Relaxed structures: SrTaO3

In SrTaO3, every Sr atom was replaced by Ca or Ba. Each began in the structure of SrTaO3, and the atoms and the lattice relaxed within its symmetry.

SrTaO3 (P4/mbm), relaxed in PBEsol (VASP):
{"group": "P4/mbm", "cell": {"a": 5.668, "c": 4.034}, "sites": [["O", "2b", 0, 0, 0.5], ["O", "4g", 0.2223, 0.7223, 0], ["Sr", "2c", 0, 0.5, 0.5], ["Ta", "2a", 0, 0, 0]]}

SrTaO3 (P4/mbm), relaxed in LDA (our DFT code):
{"group": "P4/mbm", "cell": {"a": 5.6, "c": 4.004}, "sites": [["O", "2b", 0, 0, 0.5], ["O", "4g", 0.2159, 0.7159, 0], ["Sr", "2c", 0, 0.5, 0.5], ["Ta", "2a", 0, 0, 0]]}

SrTaO3 (P4/mbm), relaxed in N12 (VASP):
{"group": "P4/mbm", "cell": {"a": 5.646, "c": 4.016}, "sites": [["O", "2b", 0, 0, 0.5], ["O", "4g", 0.2243, 0.7243, 0], ["Sr", "2c", 0, 0.5, 0.5], ["Ta", "2a", 0, 0, 0]]}

SrTaO3 (P4/mbm), relaxed in r2SCAN+D3(BJ)-ATM (our DFT code):
{"group": "P4/mbm", "cell": {"a": 5.672, "c": 4.035}, "sites": [["O", "2b", 0, 0, 0.5], ["O", "4g", 0.2236, 0.7236, 0], ["Sr", "2c", 0, 0.5, 0.5], ["Ta", "2a", 0, 0, 0]]}

SrTaO3 (P4/mbm), relaxed in HSE06 (our DFT code):
{"group": "P4/mbm", "cell": {"a": 5.682, "c": 4.029}, "sites": [["O", "2b", 0, 0, 0.5], ["O", "4g", 0.2295, 0.7295, 0], ["Sr", "2c", 0, 0.5, 0.5], ["Ta", "2a", 0, 0, 0]]}

SrTaO3 (P4/mbm), relaxed in HISS+SOC (our DFT code):
{"group": "P4/mbm", "cell": {"a": 5.659, "c": 4.022}, "sites": [["O", "2b", 0, 0, 0.5], ["O", "4g", 0.2277, 0.7277, 0], ["Sr", "2c", 0, 0.5, 0.5], ["Ta", "2a", 0, 0, 0]]}

CaTaO3 (P4/mbm), unstable to distortion according to a learned potential, relaxed in PBEsol (VASP):
{"group": "P4/mbm", "cell": {"a": 5.51, "c": 4.024}, "sites": [["Ca", "2c", 0, 0.5, 0.5], ["O", "2b", 0, 0, 0.5], ["O", "4g", 0.185, 0.685, 0], ["Ta", "2a", 0, 0, 0]]}

CaTaO3 (P4/mbm), unstable to distortion according to a learned potential, relaxed in LDA (our DFT code):
{"group": "P4/mbm", "cell": {"a": 5.44, "c": 3.993}, "sites": [["Ca", "2c", 0, 0.5, 0.5], ["O", "2b", 0, 0, 0.5], ["O", "4g", 0.1815, 0.6815, 0], ["Ta", "2a", 0, 0, 0]]}

CaTaO3 (P4/mbm), unstable to distortion according to a learned potential, relaxed in N12 (VASP):
{"group": "P4/mbm", "cell": {"a": 5.49, "c": 4.001}, "sites": [["Ca", "2c", 0, 0.5, 0.5], ["O", "2b", 0, 0, 0.5], ["O", "4g", 0.1866, 0.6866, 0], ["Ta", "2a", 0, 0, 0]]}

CaTaO3 (P4/mbm), unstable to distortion according to a learned potential, relaxed in r2SCAN+D3(BJ)-ATM (our DFT code):
{"group": "P4/mbm", "cell": {"a": 5.509, "c": 4.025}, "sites": [["Ca", "2c", 0, 0.5, 0.5], ["O", "2b", 0, 0, 0.5], ["O", "4g", 0.1852, 0.6852, 0], ["Ta", "2a", 0, 0, 0]]}

CaTaO3 (P4/mbm), unstable to distortion according to a learned potential, relaxed in HSE06 (our DFT code):
{"group": "P4/mbm", "cell": {"a": 5.525, "c": 4.023}, "sites": [["Ca", "2c", 0, 0.5, 0.5], ["O", "2b", 0, 0, 0.5], ["O", "4g", 0.1879, 0.6879, 0], ["Ta", "2a", 0, 0, 0]]}

CaTaO3 (P4/mbm), unstable to distortion according to a learned potential, relaxed in HISS+SOC (our DFT code):
{"group": "P4/mbm", "cell": {"a": 5.503, "c": 4.018}, "sites": [["Ca", "2c", 0, 0.5, 0.5], ["O", "2b", 0, 0, 0.5], ["O", "4g", 0.1866, 0.6866, 0], ["Ta", "2a", 0, 0, 0]]}

BaTaO3 (P4/mmm), relaxed in r2SCAN (our DFT code):
{"group": "P4/mmm", "cell": {"a": 4.094, "c": 4.087}, "sites": [["Ba", "1d", 0.5, 0.5, 0.5], ["O", "1b", 0, 0, 0.5], ["O", "2f", 0, 0.5, 0], ["Ta", "1a", 0, 0, 0]]}

BaTaO3 (started in P4/mmm), relaxed in PBEsol (VASP):
{"group": "Pm-3m", "cell": {"a": 4.073}, "sites": [["Ba", "1b", 0.5, 0.5, 0.5], ["O", "3d", 0, 0, 0.5], ["Ta", "1a", 0, 0, 0]]}

BaTaO3 (P4/mmm), relaxed in LDA (our DFT code):
{"group": "P4/mmm", "cell": {"a": 4.04, "c": 4.033}, "sites": [["Ba", "1d", 0.5, 0.5, 0.5], ["O", "1b", 0, 0, 0.5], ["O", "2f", 0, 0.5, 0], ["Ta", "1a", 0, 0, 0]]}

BaTaO3 (P4/mmm), relaxed in N12 (VASP):
{"group": "P4/mmm", "cell": {"a": 4.063, "c": 4.057}, "sites": [["Ba", "1d", 0.5, 0.5, 0.5], ["O", "1b", 0, 0, 0.5], ["O", "2f", 0, 0.5, 0], ["Ta", "1a", 0, 0, 0]]}

BaTaO3 (P4/mmm), relaxed in r2SCAN+D3(BJ)-ATM (our DFT code):
{"group": "P4/mmm", "cell": {"a": 4.087, "c": 4.079}, "sites": [["Ba", "1d", 0.5, 0.5, 0.5], ["O", "1b", 0, 0, 0.5], ["O", "2f", 0, 0.5, 0], ["Ta", "1a", 0, 0, 0]]}

BaTaO3 (P4/mmm), relaxed in HSE06 (our DFT code):
{"group": "P4/mmm", "cell": {"a": 4.084, "c": 4.075}, "sites": [["Ba", "1d", 0.5, 0.5, 0.5], ["O", "1b", 0, 0, 0.5], ["O", "2f", 0, 0.5, 0], ["Ta", "1a", 0, 0, 0]]}

BaTaO3 (P4/mmm), relaxed in HISS+SOC (our DFT code):
{"group": "P4/mmm", "cell": {"a": 4.071, "c": 4.068}, "sites": [["Ba", "1d", 0.5, 0.5, 0.5], ["O", "1b", 0, 0, 0.5], ["O", "2f", 0, 0.5, 0], ["Ta", "1a", 0, 0, 0]]}
